Relaxed structures: Sn7SiGe8

In Sn7SiGe8, one Ge atom in 16 (site 2 of 8) was replaced by P, As or Sb. All runs used one cell of 32 atoms, in which the atoms and the lattice relaxed.

Sn7SiGe8 (P1), relaxed in HSE06:
32
Lattice="1.8998 4.2473 -7.1781 -1.9 4.2448 7.1765 12.654 -2.1247 7.1572" pbc="T T T"
Si 6.469 2.123 -2.131
Sn 2.812 4.247 -1.75
Ge 8.799 2.123 -1.443
Ge 5.429 4.247 -1.24
Ge 13.466 2.123 -0.299
Ge 1.314 -0.001 0.348
Ge 1.314 4.245 0.348
Ge 9.146 2.122 1.049
Sn 5.596 4.246 1.46
Sn 11.753 2.122 1.713
Sn 1.901 2.123 1.756
Sn 1.901 6.369 1.755
Ge 8.156 4.245 2.049
Ge 4.443 2.123 2.584
Ge 4.443 6.369 2.583
Ge 12.202 4.246 3.194
Sn 0.174 2.122 3.865
Sn 0.173 6.368 3.865
Sn 8.16 -0.001 4.742
Sn 8.16 4.245 4.741
Si 4.569 2.122 5.046
Sn 0.912 4.246 5.427
Sn 10.911 -0.002 5.466
Sn 10.911 4.244 5.465
Ge 6.899 2.122 5.734
Ge 3.53 4.246 5.937
Ge 11.566 2.121 6.878
Ge 7.246 2.121 8.226
Sn 3.696 4.245 8.637
Sn 9.853 2.121 8.89
Ge 6.256 4.244 9.226
Ge 10.302 4.245 10.371

P substituting for Ge (site 2 of 8) in Sn7SiGe8 (P1), 1 in 16, relaxed in r2SCAN:
32
Lattice="1.8886 4.292 -7.1613 -1.8888 4.2989 7.1654 12.5486 -2.1447 7.1338" pbc="T T T"
Sn 2.019 2.149 -3.297
Si 6.41 2.151 -2.114
Sn 2.798 4.301 -1.771
Ge 8.738 2.146 -1.446
Ge 5.418 4.283 -1.251
Ge 1.325 0.007 0.36
Ge 1.328 4.293 0.362
Ge 9.029 2.136 1.049
Sn 5.539 4.302 1.453
Sn 1.926 2.149 1.735
Sn 11.643 2.16 1.715
Sn 1.886 6.445 1.734
Ge 8.111 4.297 2.038
Ge 4.451 2.151 2.589
Ge 4.421 6.443 2.599
Ge 12.108 4.296 3.211
Sn 0.193 2.156 3.862
Sn 8.059 0.003 4.707
Sn 8.043 4.293 4.725
Si 4.502 2.147 5.044
Sn 0.912 4.298 5.395
Sn 10.812 0.001 5.475
Sn 10.784 4.296 5.472
Ge 6.836 2.147 5.718
Ge 3.535 4.31 5.912
Ge 11.503 2.168 6.85
Ge 11.499 6.423 6.853
Ge 7.15 2.16 8.213
Sn 3.634 4.297 8.614
Sn 9.761 2.14 8.876
Ge 6.2 4.294 9.189
P 10.202 4.297 10.335

P substituting for Ge (site 2 of 8) in Sn7SiGe8 (P1), 1 in 16, relaxed in PBEsol:
32
Lattice="1.8831 4.2718 -7.1392 -1.8782 4.2822 7.1467 12.5283 -2.1251 7.1217" pbc="T T T"
Si 6.398 2.147 -2.096
Sn 2.806 4.276 -1.768
Ge 8.718 2.144 -1.432
Ge 5.417 4.27 -1.24
Ge 1.329 0.003 0.354
Ge 1.336 4.273 0.363
Ge 9.013 2.13 1.054
Sn 5.54 4.288 1.456
Sn 1.944 2.135 1.734
Sn 11.621 2.16 1.711
Sn 1.9 6.416 1.742
Ge 8.107 4.284 2.043
Ge 4.458 2.146 2.597
Ge 4.428 6.419 2.607
Ge 12.066 4.293 3.209
Sn 0.175 2.137 3.833
Sn 0.118 6.415 3.854
Sn 8.042 0.01 4.7
Sn 8.024 4.281 4.72
Si 4.496 2.142 5.042
Sn 0.929 4.267 5.372
Sn 10.787 0.021 5.468
Sn 10.755 4.293 5.473
Ge 6.82 2.142 5.71
Ge 3.542 4.297 5.901
Ge 11.496 2.174 6.84
Ge 11.492 6.412 6.843
Ge 7.141 2.157 8.193
Sn 3.636 4.282 8.594
Sn 9.745 2.155 8.849
Ge 6.195 4.28 9.172
P 10.178 4.295 10.315

P substituting for Ge (site 2 of 8) in Sn7SiGe8 (P1), 1 in 16, relaxed in HSE06:
32
Lattice="1.8926 4.2783 -7.1401 -1.8943 4.2979 7.1513 12.5796 -2.1372 7.1142" pbc="T T T"
Sn 2.025 2.143 -3.286
Si 6.434 2.138 -2.11
Sn 2.796 4.289 -1.765
Ge 8.766 2.139 -1.434
Ge 5.417 4.268 -1.25
Ge 1.32 0.005 0.367
Ge 1.327 4.276 0.37
Ge 9.06 2.125 1.063
Sn 5.564 4.292 1.453
Sn 1.921 2.143 1.743
Sn 11.673 2.159 1.714
Sn 1.879 6.429 1.732
Ge 8.133 4.285 2.042
Ge 4.455 2.145 2.57
Ge 4.419 6.429 2.583
Ge 12.141 4.301 3.197
Sn 0.187 2.154 3.863
Sn 8.086 0.005 4.699
Sn 8.081 4.29 4.727
Si 4.529 2.138 5.029
Sn 10.837 0.022 5.45
Sn 0.895 4.297 5.384
Sn 10.819 4.301 5.456
Ge 6.863 2.145 5.708
Ge 3.519 4.298 5.892
Ge 11.529 2.176 6.834
Ge 11.52 6.428 6.838
Ge 7.176 2.157 8.202
Sn 3.644 4.291 8.593
Sn 9.787 2.164 8.854
Ge 6.207 4.285 9.172
P 10.238 4.307 10.316

As substituting for Ge (site 2 of 8) in Sn7SiGe8 (P1), 1 in 16, relaxed in r2SCAN:
32
Lattice="1.889 4.3011 -7.1757 -1.8889 4.3077 7.1796 12.5779 -2.1487 7.1553" pbc="T T T"
Sn 2.092 2.155 -3.278
Si 6.411 2.154 -2.118
Sn 2.814 4.325 -1.761
Ge 8.74 2.151 -1.451
Ge 5.434 4.299 -1.247
Ge 1.327 0.005 0.363
Ge 1.33 4.304 0.368
Ge 9.042 2.151 1.045
Sn 5.547 4.309 1.461
Sn 1.93 2.153 1.737
Sn 11.656 2.21 1.691
Sn 1.909 6.46 1.734
Ge 8.117 4.305 2.045
Ge 4.458 2.153 2.596
Ge 4.442 6.46 2.603
Ge 12.135 4.305 3.224
Sn 0.195 2.16 3.868
Sn 8.066 0.002 4.724
Sn 8.054 4.304 4.735
Si 4.515 2.152 5.056
Sn 0.927 4.293 5.418
Sn 10.804 0.001 5.544
Sn 10.8 4.306 5.486
Ge 6.847 2.152 5.726
Ge 3.55 4.312 5.931
Ge 11.53 2.176 6.87
Ge 11.527 6.434 6.872
Ge 7.159 2.155 8.223
Sn 3.66 4.308 8.638
Sn 9.771 2.098 8.867
Ge 6.232 4.305 9.213
As 10.226 4.306 10.363

As substituting for Ge (site 2 of 8) in Sn7SiGe8 (P1), 1 in 16, relaxed in PBEsol:
32
Lattice="1.8879 4.2751 -7.153 -1.8812 4.2908 7.1641 12.5643 -2.1224 7.1391" pbc="T T T"
Si 6.405 2.15 -2.104
Sn 2.826 4.294 -1.754
Ge 8.725 2.147 -1.438
Ge 5.438 4.283 -1.235
Ge 1.33 0.001 0.355
Ge 1.338 4.282 0.372
Ge 9.03 2.144 1.048
Sn 5.553 4.293 1.464
Sn 1.95 2.135 1.737
Sn 11.639 2.219 1.681
Sn 1.926 6.427 1.747
Ge 8.118 4.288 2.05
Ge 4.468 2.147 2.601
Ge 4.453 6.434 2.611
As 12.086 0.018 3.18
Ge 12.103 4.306 3.222
Sn 0.177 2.139 3.839
Sn 0.19 6.423 3.891
Sn 8.054 0.011 4.717
Sn 8.04 4.292 4.731
Si 4.513 2.151 5.052
Sn 0.947 4.256 5.401
Sn 10.781 0.029 5.539
Sn 10.777 4.307 5.483
Ge 6.835 2.149 5.717
Ge 3.561 4.301 5.923
Ge 11.532 2.19 6.857
Ge 11.527 6.423 6.862
Ge 7.151 2.152 8.202
Sn 3.669 4.295 8.62
Sn 9.758 2.118 8.833
Ge 6.234 4.291 9.199

Sb substituting for Ge (site 2 of 8) in Sn7SiGe8 (P1), 1 in 16, relaxed in r2SCAN:
32
Lattice="1.9038 4.314 -7.2223 -1.9023 4.3128 7.222 12.6424 -2.1549 7.1931" pbc="T T T"
Sn 2.251 2.157 -3.258
Si 6.434 2.16 -2.144
Sn 2.849 4.363 -1.752
Ge 8.763 2.158 -1.469
Ge 5.474 4.324 -1.246
Ge 1.329 0.004 0.365
Ge 1.334 4.309 0.368
Ge 9.072 2.174 1.028
Sn 5.577 4.314 1.47
Sn 11.693 2.287 1.623
Sn 1.936 2.154 1.748
Sn 1.952 6.473 1.726
Ge 8.142 4.314 2.057
Ge 4.475 2.153 2.606
Ge 4.483 6.476 2.605
Sb 12.189 0.001 3.213
Ge 12.198 4.316 3.222
Sn 0.187 2.158 3.881
Sn 8.084 -0.002 4.758
Sn 8.087 4.316 4.76
Si 4.544 2.157 5.078
Sn 0.949 4.265 5.472
Sn 10.851 4.314 5.494
Sn 10.794 0.001 5.667
Ge 6.87 2.157 5.75
Ge 3.575 4.307 5.976
Ge 11.589 2.189 6.905
Ge 11.589 6.439 6.902
Ge 7.168 2.14 8.249
Sn 3.7 4.314 8.692
Sn 9.788 2.029 8.845
Ge 6.28 4.314 9.27

Sb substituting for Ge (site 2 of 8) in Sn7SiGe8 (P1), 1 in 16, relaxed in PBEsol:
32
Lattice="1.8883 4.3022 -7.188 -1.8882 4.3043 7.1893 12.6159 -2.1504 7.1783" pbc="T T T"
Sn 2.22 2.145 -3.237
Si 6.405 2.153 -2.118
Sn 2.847 4.355 -1.744
Ge 8.727 2.152 -1.453
Ge 5.462 4.31 -1.234
Ge 1.333 0.003 0.368
Ge 1.335 4.304 0.375
Ge 9.045 2.167 1.031
Sn 5.567 4.303 1.472
Sn 11.656 2.295 1.621
Sn 1.954 2.149 1.744
Sn 1.961 6.46 1.734
Ge 8.131 4.304 2.052
Ge 4.48 2.147 2.612
Ge 4.485 6.46 2.61
Ge 12.141 4.307 3.239
Sn 0.171 2.147 3.848
Sn 8.059 -0.002 4.75
Sn 8.059 4.307 4.745
Si 4.532 2.151 5.074
Sn 0.966 4.24 5.446
Sn 10.805 4.303 5.51
Sn 10.761 0.002 5.656
Ge 6.852 2.153 5.732
Ge 3.581 4.297 5.956
Ge 11.576 2.182 6.886
Ge 11.575 6.426 6.883
Ge 7.156 2.139 8.217
Sn 3.707 4.305 8.662
Sn 9.766 2.018 8.809
Ge 6.284 4.305 9.24
Sb 10.255 4.308 10.387

Sb substituting for Ge (site 2 of 8) in Sn7SiGe8 (P1), 1 in 16, relaxed in HSE06:
32
Lattice="1.8992 4.318 -7.1828 -1.8992 4.3271 7.1882 12.6603 -2.1568 7.1666" pbc="T T T"
Sn 2.245 2.156 -3.241
Si 6.443 2.162 -2.123
Sn 2.846 4.365 -1.744
Ge 8.78 2.159 -1.453
Ge 5.47 4.329 -1.243
Ge 1.322 0.01 0.374
Ge 1.335 4.316 0.375
Ge 9.084 2.176 1.048
Sn 5.585 4.324 1.465
Sn 11.701 2.293 1.637
Sn 1.952 6.487 1.719
Sn 1.939 2.161 1.751
Ge 8.152 4.321 2.046
Ge 4.483 2.16 2.59
Ge 4.485 6.489 2.589
Ge 12.22 4.325 3.23
Sn 0.195 2.168 3.878
Sn 8.092 0.002 4.737
Sn 8.105 4.326 4.744
Si 4.554 2.165 5.064
Sn 0.949 4.282 5.452
Sn 10.857 4.328 5.487
Sn 10.8 0.006 5.63
Ge 6.886 2.164 5.732
Ge 3.574 4.32 5.944
Ge 11.604 2.195 6.874
Ge 11.595 6.459 6.878
Ge 7.187 2.148 8.232
Sn 3.713 4.328 8.654
Sn 9.804 2.038 8.818
Ge 6.294 4.325 9.226
Sb 10.312 4.327 10.384
